Relaxed structures: SiO2

In SiO2, a fraction x of the Si atoms was replaced by Ge. Every composition used one cell of 9 atoms with 3 of these sites, and the atoms and the lattice relaxed.

SiO2 (P6222), unstable to distortion according to a learned potential, relaxed in PBEsol (GPAW):
{"group": "P6_222", "cell": {"a": 5.107, "c": 5.588}, "sites": [["O", "6j", 0.2071, 0.4141, 0.5], ["Si", "3c", 0, 0.5, "2/3"]]}

Si2GeO6 (C222), unstable to distortion according to a learned potential, relaxed in PBEsol (GPAW):
{"group": "C222", "cell": {"a": 5.172, "b": 9.083, "c": 5.695}, "sites": [["Ge", "2b", 0, 0.5, 0], ["O", "4h", 0, 0.2175, 0.5], ["O", "8l", 0.211, 0.3962, 0.1736], ["Si", "4k", 0.25, 0.25, 0.3358]]}

GeO2 (P6222), unstable to distortion according to a learned potential, relaxed in PBEsol (GPAW):
{"group": "P6_222", "cell": {"a": 5.408, "c": 5.941}, "sites": [["Ge", "3c", 0, 0.5, "2/3"], ["O", "6j", 0.1947, 0.3893, 0.5]]}
